Relaxed structures: CrMoN2

The amount of C in CrMoN2 was varied, by putting it in place of one N atom (site 1 of 4) in cells of 32 and 8 atoms. In each cell the atoms and the lattice relaxed.

CrMoN2 (P3m1), relaxed in vdW-DF (SIESTA) (doubtful):
{"group": "P3m1", "cell": {"a": 2.825, "c": 10.971}, "sites": [["Cr", "1a", 0, 0, 0.2594], ["Cr", "1a", 0, 0, 0.4917], ["Mo", "1a", 0, 0, 0.008], ["Mo", "1a", 0, 0, 0.7406], ["N", "1b", "1/3", "2/3", 0.1428], ["N", "1b", "1/3", "2/3", 0.3765], ["N", "1c", "2/3", "1/3", 0.6127], ["N", "1c", "2/3", "1/3", 0.8682]]}

C substituting for N (site 1 of 4) in CrMoN2 (P3m1), 6.25% C, relaxed in PBE (GPAW) (doubtful):
{"group": "P3m1", "cell": {"a": 5.577, "c": 10.857}, "sites": [["C", "1a", 0, 0, 0.3742], ["Cr", "1b", "1/3", "2/3", 0.2597], ["Cr", "1b", "1/3", "2/3", 0.492], ["Cr", "3d", 0.3279, 0.164, 0.492], ["Cr", "3d", 0.3341, 0.167, 0.2589], ["Mo", "1b", "1/3", "2/3", 0.008], ["Mo", "1b", "1/3", "2/3", 0.7409], ["Mo", "3d", 0.3334, 0.1667, 0.7412], ["Mo", "3d", 0.3342, 0.1671, 0.0079], ["N", "1a", 0, 0, 0.1415], ["N", "1c", "2/3", "1/3", 0.6144], ["N", "1c", "2/3", "1/3", 0.8688], ["N", "3d", 0.0013, 0.5007, 0.1421], ["N", "3d", 0.1667, 0.3333, 0.8687], ["N", "3d", 0.1667, 0.3333, 0.613], ["N", "3d", 0.5007, 0.0013, 0.3763]]}

C substituting for N (site 1 of 4) in CrMoN2 (P3m1), 6.25% C, relaxed in vdW-DF (SIESTA) (doubtful):
{"group": "P3m1", "cell": {"a": 5.651, "c": 10.978}, "sites": [["C", "1a", 0, 0, 0.3738], ["Cr", "1b", "1/3", "2/3", 0.2601], ["Cr", "1b", "1/3", "2/3", 0.4917], ["Cr", "3d", 0.3241, 0.162, 0.4918], ["Cr", "3d", 0.334, 0.167, 0.2592], ["Mo", "1b", "1/3", "2/3", 0.0081], ["Mo", "1b", "1/3", "2/3", 0.7407], ["Mo", "3d", 0.3335, 0.1667, 0.7409], ["Mo", "3d", 0.3347, 0.1674, 0.0081], ["N", "1a", 0, 0, 0.1415], ["N", "1c", "2/3", "1/3", 0.614], ["N", "1c", "2/3", "1/3", 0.8683], ["N", "3d", 0.0013, 0.5007, 0.1427], ["N", "3d", 0.1666, 0.3332, 0.6127], ["N", "3d", 0.1666, 0.3333, 0.8682], ["N", "3d", 0.5007, 0.0014, 0.377]]}

C substituting for N (site 1 of 4) in CrMoN2 (P3m1), 25% C, relaxed in PBE (GPAW) (doubtful):
8
Lattice="2.7903 0 0 -1.3952 2.4165 0 0 0 10.8873" pbc="T T T"
Mo 0 0 0.085
N 0 1.611 1.528
Cr 0 0 2.814
C 0 1.611 4.084
Cr 0 0 5.369
N 1.395 0.805 6.689
Mo 0 0 8.076
N 1.395 0.805 9.46

C substituting for N (site 1 of 4) in CrMoN2 (P3m1), 25% C, relaxed in vdW-DF (SIESTA) (doubtful):
8
Lattice="2.8265 0 0 -1.4132 2.4478 0 0 0 11.01" pbc="T T T"
Mo 0 0 0.089
N 0 1.632 1.547
Cr 0 0 2.852
C 0 1.632 4.132
Cr 0 0 5.428
N 1.413 0.816 6.762
Mo 0 0 8.165
N 1.413 0.816 9.56
